Relaxed structures: TaTiRu2

Films of TaTiRu2 with (110) faces were cut to different thicknesses. Each has the bulk's composition, and bare surfaces. The in-plane lattice was held at the bulk's, and all atoms relaxed.

The (110) surface of TaTiRu2 (P4/mmm), 4.4 Å film, relaxed in PBE (GPAW):
8
Lattice="6.3644 0 0 0 4.3814 0 0 0 15.1971" pbc="T T F"
Ti 0 0 6.529
Ta 3.182 0 6.511
Ru 1.595 2.191 6.646
Ru 4.77 2.191 6.646
Ru 1.595 0 8.551
Ru 4.77 0 8.551
Ti 0 2.191 8.668
Ta 3.182 2.191 8.686

The (110) surface of TaTiRu2 (P4/mmm), 6.6 Å film, relaxed in PBE (GPAW):
12
Lattice="6.3644 0 0 0 4.3814 0 0 0 17.3941" pbc="T T F"
Ti 0 0 6.452
Ta 3.182 0 6.463
Ru 1.592 2.191 6.624
Ru 4.772 2.191 6.624
Ru 1.575 0 8.697
Ru 4.79 0 8.697
Ti 0 2.191 8.697
Ta 3.182 2.191 8.697
Ru 1.592 2.191 10.77
Ru 4.772 2.191 10.77
Ti 0 0 10.942
Ta 3.182 0 10.931

The (110) surface of TaTiRu2 (P4/mmm), 8.8 Å film, relaxed in PBE (GPAW):
16
Lattice="6.3644 0 0 0 4.3814 0 0 0 19.5912" pbc="T T F"
Ti 0 0 6.417
Ta 3.182 0 6.426
Ru 1.59 2.191 6.632
Ru 4.774 2.191 6.632
Ti 0 2.191 8.645
Ru 1.577 0 8.681
Ru 4.788 0 8.681
Ta 3.182 2.191 8.65
Ti 0 0 10.946
Ta 3.182 0 10.941
Ru 1.577 2.191 10.91
Ru 4.788 2.191 10.91
Ru 1.59 0 12.96
Ru 4.774 0 12.96
Ti 0 2.191 13.174
Ta 3.182 2.191 13.165
